Relaxed structures: SrPd2Sb

Films of SrPd2Sb were cut with (001), (010) or (100) faces. Each has the bulk's composition, and bare surfaces. Indices refer to the conventional cell of the ordered crystal (Pnma). The in-plane lattice was held at the bulk's, and all atoms relaxed.

SrPd2Sb (Pnma), relaxed in PBEsol:
{"group": "Pnma", "cell": {"a": 7.751, "b": 7.1, "c": 6.357}, "sites": [["Pd", "8d", 0.1685, 0.5532, 0.4238], ["Sb", "4c", 0.1321, 0.25, 0.6616], ["Sr", "4c", 0.0194, 0.75, 0.842]]}

The (001) surface of SrPd2Sb (Pnma), 9.5 Å film, relaxed in r2SCAN:
24
Lattice="7.8475 0 0 0 7.1283 0 0 0 21.4117" pbc="T T F"
Sb 4.785 1.782 6.463
Sr 0.13 5.346 6.604
Pd 2.563 0.418 7.231
Pd 2.563 3.147 7.231
Pd 5.316 3.958 7.959
Pd 5.316 6.734 7.959
Sr 7.709 1.782 8.398
Sb 2.923 5.346 8.502
Sr 3.843 1.782 9.71
Sb 6.775 5.346 9.766
Pd 1.266 3.956 10.121
Pd 1.266 6.736 10.121
Pd 6.581 0.392 11.29
Pd 6.581 3.172 11.29
Sb 1.072 1.782 11.646
Sr 4.004 5.346 11.702
Sb 4.925 1.782 12.91
Sr 0.138 5.346 13.014
Pd 2.532 0.394 13.453
Pd 2.532 3.17 13.453
Pd 5.284 3.982 14.181
Pd 5.284 6.711 14.181
Sr 7.717 1.782 14.808
Sb 3.063 5.346 14.949

The (001) surface of SrPd2Sb (Pnma), 9.5 Å film, relaxed in PBEsol:
24
Lattice="7.7508 0 0 0 7.0996 0 0 0 21.4117" pbc="T T F"
Sb 4.687 1.775 6.522
Sr 0.144 5.325 6.68
Pd 2.499 0.427 7.307
Pd 2.499 3.123 7.307
Pd 5.238 3.937 8.011
Pd 5.238 6.713 8.011
Sr 7.591 1.775 8.429
Sb 2.912 5.325 8.522
Sr 3.796 1.775 9.744
Sb 6.701 5.325 9.783
Pd 1.262 3.937 10.119
Pd 1.262 6.712 10.119
Pd 6.489 0.388 11.293
Pd 6.489 3.162 11.293
Sb 1.05 1.775 11.629
Sr 3.955 5.325 11.668
Sb 4.839 1.775 12.89
Sr 0.16 5.325 12.983
Pd 2.513 0.387 13.401
Pd 2.513 3.163 13.401
Pd 5.252 3.977 14.104
Pd 5.252 6.672 14.104
Sr 7.607 1.775 14.732
Sb 3.064 5.325 14.89

The (010) surface of SrPd2Sb (Pnma), 10.6 Å film, relaxed in r2SCAN:
24
Lattice="6.4503 0 0 0 7.8475 0 0 0 22.8936" pbc="T T F"
Pd 1.998 1.034 6.595
Pd 1.227 4.957 6.595
Sr 5.472 0.14 7.681
Sr 4.204 4.064 7.681
Sb 1.014 2.885 8.058
Sb 2.211 6.809 8.058
Pd 2.973 1.48 9.21
Pd 0.252 5.403 9.21
Pd 5.725 2.697 9.984
Pd 3.951 6.621 9.984
Sb 4.275 1.05 11.447
Sr 2.185 3.858 11.447
Sb 5.401 4.973 11.447
Sr 1.041 7.782 11.447
Pd 5.725 2.697 12.909
Pd 3.951 6.621 12.909
Pd 2.973 1.48 13.684
Pd 0.252 5.403 13.684
Sb 1.014 2.885 14.836
Sb 2.211 6.809 14.836
Sr 5.472 0.14 15.213
Sr 4.204 4.064 15.213
Pd 1.998 1.034 16.299
Pd 1.227 4.957 16.299

The (010) surface of SrPd2Sb (Pnma), 10.6 Å film, relaxed in PBEsol:
24
Lattice="6.3572 0 0 0 7.7508 0 0 0 22.8936" pbc="T T F"
Pd 1.98 1.029 6.612
Pd 1.198 4.904 6.612
Sr 5.391 0.137 7.639
Sr 4.145 4.013 7.639
Sb 1.009 2.855 8.097
Sb 2.17 6.731 8.097
Pd 2.956 1.455 9.203
Pd 0.222 5.33 9.203
Pd 5.603 2.667 9.979
Pd 3.933 6.542 9.979
Sb 4.203 1.021 11.447
Sr 2.165 3.808 11.447
Sb 5.333 4.896 11.447
Sr 1.014 7.683 11.447
Pd 5.603 2.667 12.915
Pd 3.933 6.542 12.915
Pd 2.956 1.455 13.69
Pd 0.222 5.33 13.69
Sb 1.009 2.855 14.796
Sb 2.17 6.731 14.796
Sr 5.391 0.137 15.255
Sr 4.145 4.013 15.255
Pd 1.98 1.029 16.282
Pd 1.198 4.904 16.282

The (100) surface of SrPd2Sb (Pnma), 11.6 Å film, relaxed in r2SCAN:
24
Lattice="7.1283 0 0 0 6.4503 0 0 0 23.3626" pbc="T T F"
Pd 0.41 5.99 6.637
Pd 3.154 5.99 6.637
Sb 5.346 1.064 6.675
Sr 1.782 2.253 7.359
Sr 5.346 4.287 7.887
Sb 1.782 5.409 8.812
Pd 3.934 0.655 9.073
Pd 6.758 0.655 9.073
Pd 0.393 3.661 10.317
Pd 3.172 3.661 10.317
Sb 5.346 2.201 10.67
Sr 1.782 1.013 11.549
Sr 5.346 5.438 11.813
Sb 1.782 4.249 12.693
Pd 3.957 2.789 13.046
Pd 6.736 2.789 13.046
Pd 0.37 5.795 14.29
Pd 3.194 5.795 14.29
Sb 5.346 1.042 14.55
Sr 1.782 2.163 15.476
Sr 5.346 4.197 16.004
Pd 3.974 0.461 16.726
Pd 6.719 0.461 16.726
Sb 1.782 5.386 16.687

The (100) surface of SrPd2Sb (Pnma), 11.6 Å film, relaxed in PBEsol:
24
Lattice="7.0996 0 0 0 6.3572 0 0 0 23.3626" pbc="T T F"
Sb 5.325 1.006 6.731
Pd 0.415 5.876 6.697
Pd 3.135 5.876 6.697
Sr 1.775 2.24 7.391
Sr 5.325 4.196 7.939
Sb 1.775 5.359 8.868
Pd 3.915 0.666 9.104
Pd 6.734 0.666 9.104
Pd 0.396 3.579 10.309
Pd 3.154 3.579 10.309
Sb 5.325 2.162 10.718
Sr 1.775 1.001 11.572
Sr 5.325 5.357 11.791
Sb 1.775 4.195 12.644
Pd 3.946 2.779 13.054
Pd 6.704 2.779 13.054
Pd 0.365 5.691 14.258
Pd 3.185 5.691 14.258
Sb 5.325 0.998 14.495
Sr 1.775 2.161 15.424
Sr 5.325 4.117 15.972
Sb 1.775 5.351 16.632
Pd 3.965 0.481 16.665
Pd 6.685 0.481 16.665
